Computed properties of TaV2Ir3Rh3Zn3 (Imm2)

TaV2Ir3Rh3Zn3 was derived from TaIrRhZn (I-4m2) by replacing 66.7% of the Ta by V in an ordered pattern.

The geometry is from r2SCAN (500 eV cutoff) under symmetry constraints. Values from the hybrid HSE06, PBEsol and the machine-learned potential MACE-MPA-0 follow a separate relaxation.

Computing times, on virtual CPUs of a shared AMD EPYC server
Method | k-points | One run
r2SCAN | 8×8×8 | 3.4 min on 1 CPU
PBEsol | 8×8×8 | 1.9 min on 1 CPU
HSE06 | 8×8×8 | 3.4 min on 16 CPUs
MACE-MPA-0 | n/a | under 1 s on 1 CPU
One run is the wall time to compute the 12-atom cell from scratch, at fixed geometry with those k-points, plus any analysis of its bands, orbitals and charges, which differs between methods.

HSE06 tends to make a metal's bands too wide and its moments too large, so a GGA is often nearer to measurement. The density of states is a broadened average over interpolated bands, and can be 20% or more from the value at the Fermi level itself.

Property | Method and value
Formation energy (eV/atom) | r2SCAN gives −0.551, HSE06 gives −0.653, PBEsol gives −0.470, MACE-MPA-0 gives −0.483
Volume per atom (Å³) | r2SCAN gives 13.87, HSE06 gives 13.79, PBEsol gives 13.69, MACE-MPA-0 gives 14.19
Bulk modulus (GPa) | PBEsol gives 256, MACE-MPA-0 gives 233
Density of states within 0.4 eV of E_F (states/eV per atom) | r2SCAN gives 0.44, HSE06 gives 0.30, PBEsol gives 0.55
Shear modulus (GPa) | PBEsol gives 98, MACE-MPA-0 gives 87
Debye temperature from elasticity (K) | PBEsol gives 373, MACE-MPA-0 gives 353

It has no band gap in r2SCAN. It has none in HSE06 either.

At 0 K, r2SCAN finds no imaginary vibration at the zone centre.

data_TaV2Ir3Rh3Zn3
_symmetry_space_group_name_H-M 'Imm2'
_symmetry_Int_Tables_number 44
_cell_length_a 4.036
_cell_length_b 12.092
_cell_length_c 6.821
_cell_angle_alpha 90
_cell_angle_beta 90
_cell_angle_gamma 90
loop_
_atom_site_label
_atom_site_fract_x
_atom_site_fract_y
_atom_site_fract_z
Zn1 0 0.1654 0.4995
Zn2 0.5 0 0.0008
Rh1 0 0.3316 0.2556
Rh2 0 0 0.239
V1 0 0.1699 0.9999
Ta1 0 0.5 0.0001
Ir1 0 0 0.761
Ir2 0 0.331 0.7446